Relaxed structures: In3GaN4

A uniaxial stress strained In3GaN4 along [010]. Positive strain is tensile. Indices refer to the conventional cell of the ordered crystal (Pm). The atoms and the rest of the lattice relaxed, so that the only stress is the imposed one.

In3GaN4 (Pm), -0.8% uniaxial strain along [010], relaxed in PBEsol (VASP):
{"group": "Pm", "cell": {"a": 5.597, "b": 3.412, "c": 6.009, "beta": 90.1}, "sites": [["Ga", "1a", 0.9974, 0, 0.1648], ["In", "1a", 0.4982, 0, 0.8415], ["In", "1b", 0.4985, 0.5, 0.3274], ["In", "1b", 0.9989, 0.5, 0.6649], ["N", "1a", 0.1134, 0, 0.8571], ["N", "1a", 0.6498, 0, 0.1674], ["N", "1b", 0.1083, 0.5, 0.3136], ["N", "1b", 0.6156, 0.5, 0.6632]]}

In3GaN4 (Pm), +0.8% uniaxial strain along [010], relaxed in PBEsol (VASP):
{"group": "Pm", "cell": {"a": 5.577, "b": 3.467, "c": 5.972, "beta": 90.1}, "sites": [["Ga", "1a", 0.9976, 0, 0.1651], ["In", "1a", 0.4993, 0, 0.8402], ["In", "1b", 0.4995, 0.5, 0.3263], ["In", "1b", 0, 0.5, 0.666], ["N", "1a", 0.1125, 0, 0.8551], ["N", "1a", 0.6488, 0, 0.1699], ["N", "1b", 0.1077, 0.5, 0.3118], ["N", "1b", 0.6146, 0.5, 0.6656]]}

In3GaN4 (Pm), +1.6% uniaxial strain along [010], relaxed in PBEsol (VASP):
{"group": "Pm", "cell": {"a": 5.568, "b": 3.495, "c": 5.954, "beta": 90.09}, "sites": [["Ga", "1a", 0.9977, 0, 0.1652], ["In", "1a", 0.4998, 0, 0.8395], ["In", "1b", 0.0005, 0.5, 0.6665], ["In", "1b", 0.5, 0.5, 0.3258], ["N", "1a", 0.1121, 0, 0.8541], ["N", "1a", 0.6483, 0, 0.1711], ["N", "1b", 0.1074, 0.5, 0.3109], ["N", "1b", 0.6142, 0.5, 0.6668]]}

In3GaN4 (Pm), +1.6% uniaxial strain along [010], other dimensions held, relaxed in PBEsol (VASP):
{"group": "Pm", "cell": {"a": 5.587, "b": 3.495, "c": 5.991, "beta": 90.1}, "sites": [["Ga", "1a", 0.9976, 0, 0.1649], ["In", "1a", 0.4997, 0, 0.8398], ["In", "1b", 0.0003, 0.5, 0.6664], ["In", "1b", 0.5001, 0.5, 0.3262], ["N", "1a", 0.1122, 0, 0.8546], ["N", "1a", 0.6483, 0, 0.1703], ["N", "1b", 0.1076, 0.5, 0.3116], ["N", "1b", 0.6142, 0.5, 0.6662]]}
